Sc2Co3As4 (I4/mmm)

The starting structure is that of Ca2Pd3Sb4 (I4/mmm), with Pd replaced by Co, Sb replaced by As, and Ca replaced by Sc.

VASP relaxed the atoms and the lattice in PBE, with PBE PAW potentials (Sc_sv, Co, As), a 520 eV cutoff, Gaussian smearing of 0.1 eV and 7×7×7 k-points along the computed cell's own vectors. The spins are collinear and spin–orbit coupling is left out, so no moment has an orbital part. An atom's moment is the part within a sphere round it, so the atoms' moments needn't add up to the cell's. In a test, a search of spin orders like the one below ended with antiparallel spins for three in four known antiferromagnets, and with parallel ones for seven in eight ferromagnets.

Computing times, on virtual CPUs of a shared Intel Xeon server
Method | k-points | Work | Runs | Total CPU time
PBE (VASP) | 7×7×7 | 1 cell of 18 atoms, relaxed | 5 | 7.6 h
A total includes any relaxation, mostly from another method's geometry, and further runs for band edges, spin states, other properties or references, whose cells and meshes can differ.

The PBE formation energy is against the pure elements, each relaxed by the same method, and has no fitted corrections. In a test on known compounds, such values lay typically 0.05 eV per atom from measured enthalpies, and over 0.18 in one case of ten. It doesn't show whether the crystal is stable against other compounds.

Property | Method and value
Net spin moment of the 18-atom cell | PBE gives 0.01 μB
Formation energy | PBE gives −0.667 eV/atom
Volume | PBE gives 15.54 Å³ per atom

In PBE the state given has no atom with a moment of 0.1 μB or more, and no gap or one of under 0.1 eV. Its spins started with sizes of 2.5 μB on Co. The crystal was first relaxed from a start with parallel spins, and two other patterns of signs were then tried at that geometry. The first state is the one given. The nearest other had parallel spins, with a net moment of 0.23 μB for this cell, and lay within 1 meV per atom of Co of it, above or below. So small a difference leaves the true order open. The relaxation kept the symmetry of the atoms and their starting spins. Any distortions of under 0.02 Å were then averaged out.

The crystal is tetragonal (I4/mmm). Its 18-atom cell in fractional coordinates:
a, b, c = 3.839, 3.839, 19.176 Å; α, β, γ = 95.74°, 84.26°, 90°
Sc 0.8134 0.1866 0.3733
Sc 0.1866 0.8134 0.6267
Sc 0.9424 0.0576 0.1152
Sc 0.0576 0.9424 0.8848
Co 0.6543 0.3457 0.6915
Co 0.75 0.75 0.5
Co 0.25 0.25 0.5
Co 0.3457 0.6543 0.3085
Co 0.5 0 0
Co 0 0.5 0
As 0.6193 0.8807 0.7615
As 0.7137 0.2863 0.5727
As 0.8807 0.6193 0.2385
As 0.5386 0.4614 0.9228
As 0.3807 0.1193 0.2385
As 0.4614 0.5386 0.0772
As 0.1193 0.3807 0.7615
As 0.2863 0.7137 0.4273

Spin moments in μB, in the same order of atoms:
PBE: 0.00 0.00 0.00 0.00 0.00 0.00 0.00 0.00 0.00 0.00 0.00 0.00 0.00 0.00 0.00 0.00 0.00 0.00